Relaxed structures: GeSiCSn

The amount of B in GeSiCSn was varied, by putting it in place of one C atom in cells of 36 and 16 atoms. In each cell the atoms and the lattice relaxed.

B substituting for C in GeSiCSn (P3m1), 11.1% B, relaxed in PBE (GPAW):
{"group": "R3m", "cell": {"a": 11.23, "c": 18.87}, "sites": [["B", "3a", 0, 0, 0.1726], ["C", "3a", 0, 0, 0.5051], ["C", "3a", 0, 0, 0.839], ["C", "18c", 0.0019, 0.3343, 0.5058], ["Ge", "9b", 0.2212, 0.4424, 0.0191], ["Ge", "9b", 0.2216, 0.4432, 0.6845], ["Ge", "9b", 0.222, 0.4439, 0.3525], ["Si", "3a", 0, 0, 0.0667], ["Si", "3a", 0, 0, 0.4032], ["Si", "3a", 0, 0, 0.7374], ["Si", "18c", 0.0002, 0.333, 0.0714], ["Sn", "9b", 0.2216, 0.4433, 0.5438], ["Sn", "9b", 0.2218, 0.4436, 0.8775], ["Sn", "9b", 0.2219, 0.4439, 0.2103]]}

B substituting for C in GeSiCSn (P3m1), 25% B, relaxed in PBE (GPAW):
16
Lattice="-3.7372 -0.0008 -6.3381 3.7372 -0.0008 -6.3381 3.7372 -6.4861 -0.0008" pbc="T T T"
Ge 1.873 -5.428 -10.239
Ge 0 -2.145 -10.193
Si 3.737 -4.321 -9.262
Si 1.873 -1.08 -9.176
C 0 -4.338 -7.291
B 3.737 -4.313 -7.281
C -1.887 -1.077 -7.276
C 1.887 -1.077 -7.276
Sn 1.876 -5.409 -6.57
Sn 5.599 -5.409 -6.57
Sn 0 -2.157 -6.577
Sn 3.737 -2.164 -6.544
Ge 1.864 -5.428 -3.901
Ge 0 -2.149 -3.897
Si 3.737 -4.329 -2.863
Si 1.864 -1.079 -2.838
